Trigonal K4Ni6AuSi2 from first principles

The starting structure is that of K4Au7Ge2 (R-3m), with the Au on one of its sites replaced by Ni, and Ge replaced by Si.

VASP relaxed the atoms and the lattice in PBE, with PBE PAW potentials (Si, K_sv, Ni_pv, Au), a 520 eV cutoff, Gaussian smearing of 0.1 eV and 6×6×6 k-points along the computed cell's own vectors. The spins are collinear and spin–orbit coupling is left out, so no moment has an orbital part. An atom's moment is the part within a sphere round it, so the atoms' moments needn't add up to the cell's.

Computing times, on virtual CPUs of a shared server
Method | k-points | Work | Runs | Total CPU time
PBE (VASP) | 6×6×6 | 1 cell of 13 atoms, relaxed | 5 | 6.7 h
A total includes any relaxation, mostly from another method's geometry, and further runs for band edges, spin states, other properties or references, whose cells and meshes can differ.

The PBE formation energy is against the pure elements, each relaxed by the same method, and has no fitted corrections. In a test on known compounds, such values lay typically 0.05 eV per atom from measured enthalpies, and over 0.18 in one case of ten.

The crystal is trigonal, R-3m (No. 166, hexagonal axes), with a = 5.580 Å, c = 28.609 Å. These and the sites are of the conventional cell, and the computed one has 13 atoms.

Element | Site | Position | Spin moment in PBE (μB)
Si | 6c | 0, 0, 0.4572 | 0.00
K | 6c | 0, 0, 0.3119 | 0.00
K | 6c | 0, 0, 0.1859 | 0.00
Ni | 18h | 0.1443, 0.2887, 0.0793 | 0.00
Au | 3a | 0, 0, 0 | 0.00

Net spin moment of the 13-atom cell: PBE gives 0.00 μB
Formation energy: PBE gives 0.126 eV/atom
Volume: PBE gives 19.78 Å³ per atom

In PBE the state given has no atom with a moment of 0.1 μB or more, and no gap or one of under 0.1 eV. Its spins started with sizes of 1.5 μB on Ni. The crystal was first relaxed from a start with parallel spins, and two other patterns of signs were then tried at that geometry. Both ended with much the same moments as the first. An order that wasn't tried may lie lower. The relaxation kept the symmetry of the atoms and their starting spins. Any distortions of under 0.02 Å were then averaged out.

As the formation energy is positive, the crystal is unstable against its elements in this method.